Relaxed structures: Hf5CrN6

In Hf5CrN6, every Hf atom was replaced by Zr or Mo. Each began in the structure of Hf5CrN6, and the atoms and the lattice relaxed within its symmetry.

Hf5CrN6 (C2/m), spin-polarized, not the ground state, relaxed in r2SCAN:
{"group": "C2/m", "cell": {"a": 5.485, "b": 9.512, "c": 5.479, "beta": 109.7}, "sites": [["Cr", "2a", 0, 0, 0], ["Hf", "2d", 0, 0.5, 0.5], ["Hf", "4g", 0, 0.3334, 0], ["Hf", "4h", 0, 0.1637, 0.5], ["N", "4i", 0.2409, 0, 0.7579], ["N", "8j", 0.2426, 0.1617, 0.2437]]}

Hf5CrN6 (C2/m), spin-polarized, not the ground state, relaxed in r2SCAN+rVV10:
{"group": "C2/m", "cell": {"a": 5.472, "b": 9.489, "c": 5.466, "beta": 109.7}, "sites": [["Cr", "2a", 0, 0, 0], ["Hf", "2d", 0, 0.5, 0.5], ["Hf", "4g", 0, 0.3334, 0], ["Hf", "4h", 0, 0.1639, 0.5], ["N", "4i", 0.2408, 0, 0.758], ["N", "8j", 0.2424, 0.1616, 0.2435]]}

Zr5CrN6 (C2/m), spin-polarized, not the ground state, relaxed in r2SCAN:
{"group": "C2/m", "cell": {"a": 5.551, "b": 9.624, "c": 5.539, "beta": 109.7}, "sites": [["Cr", "2a", 0, 0, 0], ["N", "4i", 0.2382, 0, 0.7599], ["N", "8j", 0.2403, 0.1603, 0.2418], ["Zr", "2d", 0, 0.5, 0.5], ["Zr", "4g", 0, 0.3333, 0], ["Zr", "4h", 0, 0.1636, 0.5]]}

Mo5CrN6 (C2/m), spin-polarized, unstable to distortion according to a learned potential, relaxed in r2SCAN (doubtful):
{"group": "C2/m", "cell": {"a": 5.585, "b": 8.858, "c": 5.019, "beta": 107.03}, "sites": [["Cr", "2a", 0, 0, 0], ["Mo", "2d", 0, 0.5, 0.5], ["Mo", "4g", 0, 0.3526, 0], ["Mo", "4h", 0, 0.197, 0.5], ["N", "4i", 0.2192, 0, 0.7318], ["N", "8j", 0.2263, 0.1624, 0.2322]]}

Mo5CrN6 (C2/m), spin-polarized, unstable to distortion according to a learned potential, relaxed in PBEsol:
{"group": "C2/m", "cell": {"a": 5.464, "b": 8.856, "c": 5.025, "beta": 107.5}, "sites": [["Cr", "2a", 0, 0, 0], ["Mo", "2d", 0, 0.5, 0.5], ["Mo", "4g", 0, 0.3512, 0], ["Mo", "4h", 0, 0.1943, 0.5], ["N", "4i", 0.2189, 0, 0.7306], ["N", "8j", 0.2271, 0.1614, 0.2309]]}

Mo5CrN6 (C2/m), spin-polarized, unstable to distortion according to a learned potential, relaxed in r2SCAN+rVV10:
{"group": "C2/m", "cell": {"a": 5.579, "b": 8.836, "c": 5.005, "beta": 107.07}, "sites": [["Cr", "2a", 0, 0, 0], ["Mo", "2d", 0, 0.5, 0.5], ["Mo", "4g", 0, 0.352, 0], ["Mo", "4h", 0, 0.1966, 0.5], ["N", "4i", 0.2187, 0, 0.7313], ["N", "8j", 0.2263, 0.1621, 0.2319]]}

Mo5CrN6 (C2/m), spin-polarized, unstable to distortion according to a learned potential, relaxed in HSE06:
{"group": "C2/m", "cell": {"a": 5.528, "b": 8.781, "c": 5.01, "beta": 106.63}, "sites": [["Cr", "2a", 0, 0, 0], ["Mo", "2d", 0, 0.5, 0.5], ["Mo", "4g", 0, 0.3536, 0], ["Mo", "4h", 0, 0.196, 0.5], ["N", "4i", 0.2203, 0, 0.7333], ["N", "8j", 0.2263, 0.1628, 0.2313]]}

Mo5CrN6 (C2/m), held on the lattice of Hf5CrN6, spin-polarized, relaxed in r2SCAN (doubtful):
{"group": "C2/m", "cell": {"a": 5.485, "b": 9.512, "c": 5.479, "beta": 109.7}, "sites": [["Cr", "2a", 0, 0, 0], ["Mo", "2d", 0, 0.5, 0.5], ["Mo", "4g", 0, 0.3588, 0], ["Mo", "4h", 0, 0.1976, 0.5], ["N", "4i", 0.2266, 0, 0.7378], ["N", "8j", 0.2338, 0.1646, 0.2356]]}

Mo5CrN6 (C2/m), held on the lattice of Hf5CrN6, spin-polarized, relaxed in PBEsol:
{"group": "C2/m", "cell": {"a": 5.451, "b": 9.45, "c": 5.443, "beta": 109.69}, "sites": [["Cr", "2a", 0, 0, 0], ["Mo", "2d", 0, 0.5, 0.5], ["Mo", "4g", 0, 0.3615, 0], ["Mo", "4h", 0, 0.1974, 0.5], ["N", "4i", 0.2241, 0, 0.7385], ["N", "8j", 0.2325, 0.1647, 0.2354]]}
